Relaxed structures: ZnTe

One point defect at a time was put into ZnTe: Te-on-Zn antisite; H interstitial. The perfect cell has 36 atoms. Its lattice was held, and the atoms relaxed.

A neutral Te-on-Zn antisite in ZnTe (P-3m1), 36-atom cell, relaxed in r2SCAN+D3(BJ) (doubtful: the result may have an error that comes from the set-up or the analysis):
{"group": "R3m", "cell": {"a": 12.804, "c": 21.453}, "sites": [["Te", "3a", 0, 0, 0.1472], ["Te", "3a", 0, 0, 0.4665], ["Te", "3a", 0, 0, 0.8009], ["Te", "3a", 0, 0, 0.9796], ["Te", "9b", 0.2033, 0.4067, 0.6438], ["Te", "9b", 0.2196, 0.4393, 0.9779], ["Te", "9b", 0.2219, 0.4438, 0.3063], ["Te", "18c", 0.0016, 0.3348, 0.4657], ["Zn", "3a", 0, 0, 0.2728], ["Zn", "3a", 0, 0, 0.5955], ["Zn", "9b", 0.2168, 0.1084, 0.8476], ["Zn", "9b", 0.2198, 0.4395, 0.8461], ["Zn", "9b", 0.2214, 0.4428, 0.1756], ["Zn", "18c", 0.0037, 0.3277, 0.2586]]}

A neutral Te-on-Zn antisite in ZnTe (P-3m1), 36-atom cell, relaxed in rVV10 (doubtful: the result may have an error that comes from the set-up or the analysis):
{"group": "R3m", "cell": {"a": 13.035, "c": 21.545}, "sites": [["Te", "3a", 0, 0, 0.1477], ["Te", "3a", 0, 0, 0.4651], ["Te", "3a", 0, 0, 0.7989], ["Te", "3a", 0, 0, 0.9803], ["Te", "9b", 0.2033, 0.4065, 0.6451], ["Te", "9b", 0.2194, 0.4387, 0.9806], ["Te", "9b", 0.2217, 0.4434, 0.3083], ["Te", "18c", 0.0016, 0.3348, 0.4635], ["Zn", "3a", 0, 0, 0.2752], ["Zn", "3a", 0, 0, 0.5973], ["Zn", "9b", 0.2167, 0.1084, 0.8466], ["Zn", "9b", 0.2193, 0.4385, 0.8447], ["Zn", "9b", 0.2212, 0.4424, 0.1742], ["Zn", "18c", 0.0036, 0.3266, 0.2593]]}

A neutral Te-on-Zn antisite in ZnTe (P-3m1), 36-atom cell, relaxed in r2SCAN+D4 (doubtful: the result may have an error that comes from the set-up or the analysis):
{"group": "R3m", "cell": {"a": 12.838, "c": 21.64}, "sites": [["Te", "3a", 0, 0, 0.1473], ["Te", "3a", 0, 0, 0.4671], ["Te", "3a", 0, 0, 0.8021], ["Te", "3a", 0, 0, 0.9798], ["Te", "9b", 0.2035, 0.407, 0.6433], ["Te", "9b", 0.2198, 0.4396, 0.9769], ["Te", "9b", 0.222, 0.4439, 0.3054], ["Te", "18c", 0.0017, 0.3349, 0.4666], ["Zn", "3a", 0, 0, 0.2721], ["Zn", "3a", 0, 0, 0.5951], ["Zn", "9b", 0.2167, 0.1084, 0.848], ["Zn", "9b", 0.2199, 0.4398, 0.846], ["Zn", "9b", 0.2214, 0.4428, 0.1756], ["Zn", "18c", 0.0037, 0.3278, 0.2586]]}

A neutral H interstitial in ZnTe (P-3m1), 36-atom cell, relaxed in r2SCAN+D3(BJ):
{"group": "R3m", "cell": {"a": 12.804, "c": 21.453}, "sites": [["H", "3a", 0, 0, 0.0725], ["Te", "3a", 0, 0, 0.1501], ["Te", "3a", 0, 0, 0.4651], ["Te", "3a", 0, 0, 0.7988], ["Te", "9b", 0.2186, 0.4373, 0.9732], ["Te", "9b", 0.2191, 0.4382, 0.3058], ["Te", "9b", 0.2218, 0.4436, 0.6377], ["Te", "18c", 0.0003, 0.3359, 0.7991], ["Zn", "3a", 0, 0, 0.3377], ["Zn", "3a", 0, 0, 0.6666], ["Zn", "3a", 0, 0, 0.9307], ["Zn", "9b", 0.2173, 0.1087, 0.5126], ["Zn", "9b", 0.2178, 0.4356, 0.8476], ["Zn", "9b", 0.2208, 0.4416, 0.5065], ["Zn", "18c", 0.0002, 0.3355, 0.2612]]}

A neutral H interstitial in ZnTe (P-3m1), 36-atom cell, relaxed in rVV10:
{"group": "R3m", "cell": {"a": 13.035, "c": 21.545}, "sites": [["H", "3a", 0, 0, 0.0716], ["Te", "3a", 0, 0, 0.1501], ["Te", "3a", 0, 0, 0.4664], ["Te", "3a", 0, 0, 0.7988], ["Te", "9b", 0.2179, 0.4358, 0.9747], ["Te", "9b", 0.2179, 0.4359, 0.3087], ["Te", "9b", 0.2214, 0.4427, 0.6407], ["Te", "18c", 0, 0.3359, 0.7967], ["Zn", "3a", 0, 0, 0.3368], ["Zn", "3a", 0, 0, 0.6629], ["Zn", "3a", 0, 0, 0.9346], ["Zn", "9b", 0.2171, 0.4341, 0.8465], ["Zn", "9b", 0.2185, 0.1092, 0.5126], ["Zn", "9b", 0.2204, 0.4409, 0.5049], ["Zn", "18c", 0.0033, 0.3335, 0.5946]]}

A neutral H interstitial in ZnTe (P-3m1), 36-atom cell, relaxed in r2SCAN+D4:
{"group": "R3m", "cell": {"a": 12.838, "c": 21.64}, "sites": [["H", "3a", 0, 0, 0.0737], ["Te", "3a", 0, 0, 0.1506], ["Te", "3a", 0, 0, 0.4644], ["Te", "3a", 0, 0, 0.7986], ["Te", "9b", 0.2188, 0.4377, 0.9727], ["Te", "9b", 0.2195, 0.4391, 0.3047], ["Te", "9b", 0.222, 0.444, 0.6367], ["Te", "18c", 0.0005, 0.336, 0.8001], ["Zn", "3a", 0, 0, 0.3376], ["Zn", "3a", 0, 0, 0.6672], ["Zn", "3a", 0, 0, 0.9299], ["Zn", "9b", 0.2166, 0.1083, 0.5123], ["Zn", "9b", 0.2179, 0.4358, 0.848], ["Zn", "9b", 0.2209, 0.4419, 0.5064], ["Zn", "18c", 0.0001, 0.3353, 0.2614]]}
